Relaxed structures: Mn3IrN

The amount of Pb in Mn3IrN was varied, by putting it in place of one Ir atom in cells of 35 and 20 atoms. In each cell the atoms and the lattice relaxed.

Pb substituting for Ir in Mn3IrN (Pm-3m), 25% Pb, relaxed in PBEsol (Quantum ESPRESSO) (doubtful):
{"group": "Im-3m", "cell": {"a": 7.504}, "sites": [["Ir", "6b", 0, 0, 0.5], ["Mn", "24h", 0, 0.2631, 0.2631], ["N", "8c", 0.25, 0.25, 0.25], ["Pb", "2a", 0, 0, 0]]}
